Relaxed structures: Pt3Si

In Pt3Si, one Si atom in 8 was replaced by In, Pb or Bi. All runs used one cell of 32 atoms, in which the atoms and the lattice relaxed.

Pt3Si (C2/m), relaxed in r2SCAN+rVV10:
{"group": "C2/m", "cell": {"a": 7.681, "b": 7.816, "c": 5.372, "beta": 133.11}, "sites": [["Pt", "4g", 0, 0.1837, 0], ["Pt", "4h", 0, 0.2732, 0.5], ["Pt", "4i", 0.2153, 0.5, 0.3609], ["Si", "4i", 0.2136, 0.5, 0.9239]]}

In substituting for Si in Pt3Si (C2/m), 1 in 8, relaxed in r2SCAN:
32
Lattice="0 7.8353 0 0.3259 0 7.8838 7.6469 -3.9177 -3.9668" pbc="T T T"
Pt 5.8 -1.837 -1.918
Pt 5.8 1.837 -1.918
Pt 3.834 0 -1.582
Pt 7.55 3.918 -1.474
Si 5.895 0 -0.257
Si 1.907 3.918 -0.307
Pt 3.848 2.472 0.002
Pt 3.848 5.363 0.002
In 1.928 0 0.12
Si 5.838 3.918 0.171
Pt 4.293 0 1.441
Pt 0.332 3.918 1.44
Pt 5.912 -2.191 1.869
Pt 5.912 2.191 1.869
Pt 2.044 1.857 2.086
Pt 2.044 5.978 2.086
Pt 7.576 0 2.488
Pt 3.772 3.918 2.511
Si 2.164 0 3.625
Si 5.976 3.918 3.622
Pt 7.779 -2.391 3.908
Pt 4.125 -1.446 3.927
Pt 4.125 1.446 3.927
Pt 7.779 2.391 3.908
Pt 0.175 2.48 3.984
Pt 0.175 5.355 3.984
Si 2.122 3.918 4.208
Si 6.051 0 4.294
Pt 0.528 0 5.341
Pt 4.363 3.918 5.349
Pt 2.197 2.135 5.925
Pt 2.197 5.7 5.925

In substituting for Si in Pt3Si (C2/m), 1 in 8, relaxed in PBEsol:
32
Lattice="0 7.7577 0 0.3029 0 7.793 7.6711 -3.8789 -3.9444" pbc="T T T"
Pt 5.81 -1.841 -1.918
Pt 5.81 1.841 -1.918
Pt 3.858 0 -1.588
Pt 7.605 3.879 -1.51
Si 1.905 3.879 -0.265
Si 5.889 0 -0.221
Pt 3.855 2.425 -0.013
Pt 3.855 5.333 -0.013
In 1.933 0 0.087
Si 5.851 3.879 0.112
Pt 4.248 0 1.459
Pt 0.286 3.879 1.465
Pt 5.921 -2.144 1.834
Pt 5.921 2.144 1.834
Pt 2.045 1.858 2.055
Pt 2.045 5.899 2.055
Pt 7.625 0 2.39
Pt 3.822 3.879 2.432
Si 2.151 0 3.639
Si 5.989 3.879 3.619
Pt 7.802 -2.339 3.842
Pt 7.802 2.339 3.842
Pt 4.12 -1.461 3.872
Pt 4.12 1.461 3.872
Pt 0.153 2.428 3.928
Pt 0.153 5.33 3.928
Si 2.109 3.879 4.081
Si 6.05 0 4.169
Pt 0.465 0 5.327
Pt 4.319 3.879 5.307
Pt 2.182 2.104 5.833
Pt 2.182 5.654 5.833

In substituting for Si in Pt3Si (C2/m), 1 in 8, relaxed in r2SCAN+rVV10:
32
Lattice="0 7.7938 0 0.3205 0 7.8384 7.6411 -3.8969 -3.9489" pbc="T T T"
Pt 5.795 -1.836 -1.908
Pt 5.795 1.836 -1.908
Pt 3.836 0 -1.578
Pt 7.558 3.897 -1.481
Si 1.901 3.897 -0.294
Si 5.885 0 -0.24
Pt 3.841 2.452 -0.002
Pt 3.841 5.342 -0.002
In 1.925 0 0.107
Si 5.832 3.897 0.148
Pt 4.27 0 1.444
Pt 0.318 3.897 1.446
Pt 5.906 -2.173 1.854
Pt 5.906 2.173 1.854
Pt 2.042 1.852 2.071
Pt 2.042 5.942 2.071
Pt 7.576 0 2.455
Pt 3.781 3.897 2.481
Si 2.16 0 3.622
Si 5.971 3.897 3.613
Pt 7.775 -2.37 3.881
Pt 4.119 -1.448 3.903
Pt 4.119 1.448 3.903
Pt 7.775 2.37 3.881
Pt 0.17 2.459 3.958
Pt 0.17 5.335 3.958
Si 2.117 3.897 4.16
Si 6.043 0 4.251
Pt 0.511 0 5.325
Pt 4.345 3.897 5.326
Pt 2.191 2.12 5.885
Pt 2.191 5.674 5.885

In substituting for Si in Pt3Si (C2/m), 1 in 8, relaxed in HSE06:
32
Lattice="0 7.8133 0 0.3071 0 7.8408 7.6337 -3.9066 -3.9628" pbc="T T T"
Pt 5.785 -1.82 -1.922
Pt 5.785 1.82 -1.922
Pt 3.816 0 -1.594
Pt 7.53 3.907 -1.49
Si 5.871 0 -0.253
Si 1.902 3.907 -0.284
Pt 3.835 2.454 -0.007
Pt 3.835 5.36 -0.007
In 1.924 0 0.105
Si 5.812 3.907 0.129
Pt 4.283 0 1.444
Pt 0.321 3.907 1.447
Pt 5.894 -2.205 1.844
Pt 5.894 2.205 1.844
Pt 2.033 1.84 2.076
Pt 2.033 5.974 2.076
Pt 7.544 0 2.434
Pt 3.759 3.907 2.476
Si 2.156 0 3.632
Si 5.963 3.907 3.619
Pt 7.756 -2.368 3.873
Pt 4.112 -1.458 3.897
Pt 4.112 1.458 3.897
Pt 7.756 2.368 3.873
Pt 0.158 2.462 3.958
Pt 0.158 5.351 3.958
Si 2.099 3.907 4.145
Si 6.024 0 4.225
Pt 0.518 0 5.331
Pt 4.341 3.907 5.325
Pt 2.175 2.15 5.88
Pt 2.175 5.663 5.88

Pb substituting for Si in Pt3Si (C2/m), 1 in 8, relaxed in r2SCAN:
32
Lattice="0 7.8445 0 0.3507 0 7.921 7.6635 -3.9222 -3.9618" pbc="T T T"
Pt 5.816 -1.836 -1.901
Pt 5.816 1.836 -1.901
Pt 3.844 0 -1.573
Pt 7.559 3.922 -1.449
Si 5.925 0 -0.252
Si 1.916 3.922 -0.323
Pt 3.866 2.486 0.01
Pt 3.866 5.358 0.01
Pb 1.916 0 0.157
Si 5.854 3.922 0.186
Pt 0.363 3.922 1.437
Pt 4.357 0 1.475
Pt 5.934 -2.204 1.882
Pt 5.934 2.204 1.882
Pt 2.077 1.868 2.146
Pt 2.077 5.977 2.146
Pt 7.607 0 2.506
Pt 3.803 3.922 2.535
Si 2.199 0 3.679
Si 5.991 3.922 3.652
Pt 7.777 -2.373 3.929
Pt 7.777 2.373 3.929
Pt 4.172 -1.442 3.967
Pt 4.172 1.442 3.967
Pt 0.18 2.482 4
Pt 0.18 5.363 4
Si 2.136 3.922 4.223
Si 6.109 0 4.344
Pt 0.532 0 5.349
Pt 4.39 3.922 5.382
Pt 2.216 2.153 5.938
Pt 2.216 5.691 5.938

Pb substituting for Si in Pt3Si (C2/m), 1 in 8, relaxed in PBEsol:
32
Lattice="0 7.7721 0 0.3194 0 7.8274 7.6837 -3.886 -3.9461" pbc="T T T"
Pt 5.82 -1.84 -1.905
Pt 5.82 1.84 -1.905
Pt 3.864 0 -1.589
Pt 7.608 3.886 -1.494
Si 1.908 3.886 -0.281
Si 5.912 0 -0.223
Pt 7.838 -1.455 -0.003
Pt 7.838 1.455 -0.003
Pt 3.866 2.44 -0.006
Pt 3.866 5.332 -0.006
Pb 1.923 0 0.117
Si 5.862 3.886 0.121
Pt 4.306 0 1.488
Pt 0.315 3.886 1.467
Pt 5.937 -2.16 1.841
Pt 5.937 2.16 1.841
Pt 2.071 1.869 2.108
Pt 2.071 5.903 2.108
Pt 7.638 0 2.399
Pt 3.844 3.886 2.451
Si 5.998 3.886 3.641
Si 2.178 0 3.68
Pt 7.793 -2.322 3.861
Pt 4.158 -1.46 3.903
Pt 4.158 1.46 3.903
Pt 7.793 2.322 3.861
Si 2.119 3.886 4.093
Si 6.095 0 4.213
Pt 0.468 0 5.334
Pt 4.343 3.886 5.337
Pt 2.194 2.125 5.842
Pt 2.194 5.647 5.842

Pb substituting for Si in Pt3Si (C2/m), 1 in 8, relaxed in r2SCAN+rVV10:
32
Lattice="0 7.8049 0 0.3414 0 7.8747 7.6571 -3.9025 -3.9473" pbc="T T T"
Pt 5.808 -1.834 -1.893
Pt 5.808 1.834 -1.893
Pt 3.842 0 -1.573
Pt 7.564 3.902 -1.459
Si 1.909 3.902 -0.312
Si 5.913 0 -0.24
Pt 3.857 2.466 0.006
Pt 3.857 5.339 0.006
Pb 1.914 0 0.142
Si 5.845 3.902 0.162
Pt 0.35 3.902 1.443
Pt 4.332 0 1.475
Pt 5.926 -2.187 1.864
Pt 5.926 2.187 1.864
Pt 2.072 1.862 2.129
Pt 2.072 5.943 2.129
Pt 7.604 0 2.469
Pt 3.807 3.902 2.502
Si 5.982 3.902 3.638
Si 2.192 0 3.672
Pt 7.769 -2.354 3.902
Pt 4.164 -1.444 3.939
Pt 4.164 1.444 3.939
Pt 7.769 2.354 3.902
Pt 0.173 2.461 3.974
Pt 0.173 5.344 3.974
Si 2.128 3.902 4.173
Si 6.097 0 4.299
Pt 0.514 0 5.333
Pt 4.37 3.902 5.357
Pt 2.207 2.138 5.895
Pt 2.207 5.667 5.895

Pb substituting for Si in Pt3Si (C2/m), 1 in 8, relaxed in HSE06:
32
Lattice="0 7.8206 0 0.3321 0 7.8658 7.6561 -3.9103 -3.9519" pbc="T T T"
Pt 5.805 -1.82 -1.902
Pt 5.805 1.82 -1.902
Pt 3.83 0 -1.581
Pt 7.547 3.91 -1.464
Si 1.912 3.91 -0.298
Si 5.909 0 -0.245
Pt 7.823 -1.447 0.016
Pt 7.823 1.447 0.016
Pt 3.854 2.468 0.002
Pt 3.854 5.353 0.002
Pb 1.918 0 0.138
Si 5.833 3.91 0.146
Pt 0.345 3.91 1.442
Pt 4.341 0 1.472
Pt 5.923 -2.212 1.855
Pt 5.923 2.212 1.855
Pt 2.063 1.85 2.125
Pt 2.063 5.97 2.125
Pt 7.585 0 2.455
Pt 3.791 3.91 2.496
Si 5.979 3.91 3.641
Si 2.194 0 3.677
Pt 7.769 -2.36 3.892
Pt 4.159 -1.455 3.927
Pt 4.159 1.455 3.927
Pt 7.769 2.36 3.892
Si 2.115 3.91 4.156
Si 6.079 0 4.269
Pt 0.521 0 5.33
Pt 4.371 3.91 5.353
Pt 2.197 2.162 5.885
Pt 2.197 5.659 5.885

Bi substituting for Si in Pt3Si (C2/m), 1 in 8, relaxed in r2SCAN:
32
Lattice="0 7.8558 0 0.3563 0 7.9458 7.6592 -3.9279 -3.9686" pbc="T T T"
Pt 5.812 -1.829 -1.908
Pt 5.812 1.829 -1.908
Pt 3.826 0 -1.57
Pt 7.538 3.928 -1.436
Si 5.932 0 -0.263
Si 1.921 3.928 -0.333
Pt 3.872 2.496 0.009
Pt 3.872 5.36 0.009
Bi 1.915 0 0.183
Si 5.852 3.928 0.206
Pt 0.382 3.928 1.433
Pt 4.387 0 1.484
Pt 5.935 -2.211 1.894
Pt 5.935 2.211 1.894
Pt 2.082 1.858 2.154
Pt 2.082 5.998 2.154
Pt 7.605 0 2.52
Pt 3.79 3.928 2.548
Si 2.201 0 3.707
Si 5.979 3.928 3.66
Pt 7.771 -2.378 3.94
Pt 7.771 2.378 3.94
Pt 4.174 -1.44 3.985
Pt 4.174 1.44 3.985
Pt 0.186 2.487 4.011
Pt 0.186 5.369 4.011
Si 2.137 3.928 4.243
Si 6.116 0 4.365
Pt 0.53 0 5.363
Pt 4.394 3.928 5.396
Pt 2.217 2.162 5.952
Pt 2.217 5.694 5.952

Bi substituting for Si in Pt3Si (C2/m), 1 in 8, relaxed in PBEsol:
32
Lattice="0 7.7861 0 0.3234 0 7.8454 7.6819 -3.893 -3.9512" pbc="T T T"
Pt 5.817 -1.834 -1.91
Pt 5.817 1.834 -1.91
Pt 3.85 0 -1.59
Pt 7.59 3.893 -1.483
Si 1.914 3.893 -0.289
Si 5.919 0 -0.233
Pt 7.839 -1.456 -0.002
Pt 7.839 1.456 -0.002
Pt 3.874 2.449 -0.007
Pt 3.874 5.337 -0.007
Bi 1.923 0 0.134
Si 5.862 3.893 0.141
Pt 4.333 0 1.497
Pt 0.331 3.893 1.463
Pt 5.94 -2.169 1.852
Pt 5.94 2.169 1.852
Pt 2.075 1.861 2.113
Pt 2.075 5.925 2.113
Pt 7.636 0 2.408
Pt 3.834 3.893 2.459
Si 5.991 3.893 3.645
Si 2.18 0 3.7
Pt 7.79 -2.325 3.873
Pt 4.158 -1.462 3.915
Pt 4.158 1.462 3.915
Pt 7.79 2.325 3.873
Si 2.119 3.893 4.106
Si 6.1 0 4.23
Pt 0.468 0 5.342
Pt 4.349 3.893 5.346
Pt 2.193 2.136 5.852
Pt 2.193 5.65 5.852

Bi substituting for Si in Pt3Si (C2/m), 1 in 8, relaxed in r2SCAN+rVV10:
32
Lattice="0 7.8193 0 0.3449 0 7.8954 7.6536 -3.9096 -3.9542" pbc="T T T"
Pt 5.804 -1.827 -1.902
Pt 5.804 1.827 -1.902
Pt 3.826 0 -1.571
Pt 7.543 3.91 -1.448
Si 5.92 0 -0.253
Si 1.915 3.91 -0.319
Pt 3.864 2.476 0.004
Pt 3.864 5.343 0.004
Bi 1.913 0 0.164
Si 5.843 3.91 0.182
Pt 0.366 3.91 1.44
Pt 4.363 0 1.483
Pt 5.927 -2.196 1.875
Pt 5.927 2.196 1.875
Pt 2.075 1.852 2.132
Pt 2.075 5.967 2.132
Pt 7.599 0 2.479
Pt 3.794 3.91 2.513
Si 5.972 3.91 3.644
Si 2.192 0 3.695
Pt 7.764 -2.358 3.912
Pt 7.764 2.358 3.912
Pt 4.162 -1.444 3.953
Pt 4.162 1.444 3.953
Pt 0.178 2.466 3.981
Pt 0.178 5.353 3.981
Si 2.128 3.91 4.191
Si 6.101 0 4.315
Pt 0.512 0 5.346
Pt 4.374 3.91 5.368
Pt 2.206 2.149 5.907
Pt 2.206 5.67 5.907

Bi substituting for Si in Pt3Si (C2/m), 1 in 8, relaxed in HSE06:
32
Lattice="0 7.827 0 0.3358 0 7.8873 7.656 -3.9135 -3.9591" pbc="T T T"
Pt 5.803 -1.811 -1.911
Pt 5.803 1.811 -1.911
Pt 3.812 0 -1.578
Pt 7.528 3.913 -1.453
Si 5.921 0 -0.255
Si 1.919 3.913 -0.304
Pt 3.864 2.476 0
Pt 3.864 5.351 0
Bi 1.921 0 0.16
Si 5.836 3.913 0.169
Pt 0.358 3.913 1.438
Pt 4.366 0 1.474
Pt 5.927 -2.214 1.869
Pt 5.927 2.214 1.869
Pt 2.065 1.839 2.124
Pt 2.065 5.988 2.124
Pt 7.59 0 2.471
Pt 3.78 3.913 2.506
Si 5.968 3.913 3.647
Si 2.194 0 3.701
Pt 7.772 -2.37 3.903
Pt 4.157 -1.45 3.939
Pt 4.157 1.45 3.939
Pt 7.772 2.37 3.903
Pt 0.173 2.468 3.977
Pt 0.173 5.359 3.977
Si 2.118 3.913 4.175
Si 6.084 0 4.284
Pt 0.516 0 5.342
Pt 4.375 3.913 5.364
Pt 2.199 2.169 5.899
Pt 2.199 5.658 5.899
